TlInSn2Bi2 (P1)

This crystal was built from InSnBi (P3m1) by making a 1 + 1 superlattice of In and Tl (10-10) planes, then rearranging the Tl and In atoms into a pattern of space group P1.

Method
We optimised the atoms and lattice with plane-wave PBEsol. We then ran the hybrid HSE06 on the result.

Computing times, on virtual CPUs of a shared AMD EPYC server
Method | k-points | One run
PBEsol | 4×4×4 | 3.2 min on 6 CPUs
HSE06 | 4×4×4 | 9.6 min on 16 CPUs
One run is the wall time to compute the 24-atom cell from scratch, at fixed geometry with those k-points, plus any analysis of its bands, orbitals and charges, which differs between methods.

HSE06 tends to make a metal's bands too wide and its moments too large, so a GGA is often nearer to measurement. The density of states is a broadened average over interpolated bands, and can be 20% or more from the value at the Fermi level itself. The k-mesh alone can make changes of about 3% in the density of states, so its trend here is hardly resolved.

Structure
Triclinic, P1 (No. 1), with a = 8.975 Å, b = 8.977 Å, c = 10.342 Å, α = 112.0°, β = 111.9°, γ = 97.4°
Tl (0.495, 0.503, 0.0026), (0.746, 0.251, 0.0001), (0.992, 0.998, 0.9975), (0.372, 0.117, 0.9986)
In (0.242, 0.748, 0.9990), (0.124, 0.375, 0.9999), (0.621, 0.868, 0.9989), (0.877, 0.624, 0.0013)
Sn (0.605, 0.873, 0.3210), (0.863, 0.627, 0.3274), (0.113, 0.378, 0.3280), (0.357, 0.119, 0.3259), (0.994, 0.981, 0.3222), (0.244, 0.730, 0.3179), (0.497, 0.483, 0.3301), (0.751, 0.233, 0.3300)
Bi (0.009, 0.994, 0.6525), (0.261, 0.745, 0.6548), (0.514, 0.500, 0.6624), (0.764, 0.249, 0.6609), (0.122, 0.385, 0.6565), (0.370, 0.131, 0.6490), (0.619, 0.880, 0.6471), (0.873, 0.632, 0.6553)

Stability
At 0 K, the machine-learned potential PET-OMat-S finds no imaginary vibration at the zone centre. In PBEsol it is unstable against its elements.

Properties
Formation energy (eV/atom): PBEsol gives 0.025
Volume per atom (Å³): PBEsol gives 28.38
Density of states within 0.4 eV of E_F (states/eV per atom): PBEsol gives 0.48, HSE06 gives 0.41

It has no band gap in PBEsol, and the states at the Fermi level are mainly Bi p and Sn p. It has none in HSE06 either. With 5×5×5 k-points in place of 4×4×4, PBEsol gives a density of states within 0.4 eV of E_F of 0.52 states/eV per atom. r2SCAN in a DFT program has no result, as its relaxation didn't settle in 14 steps.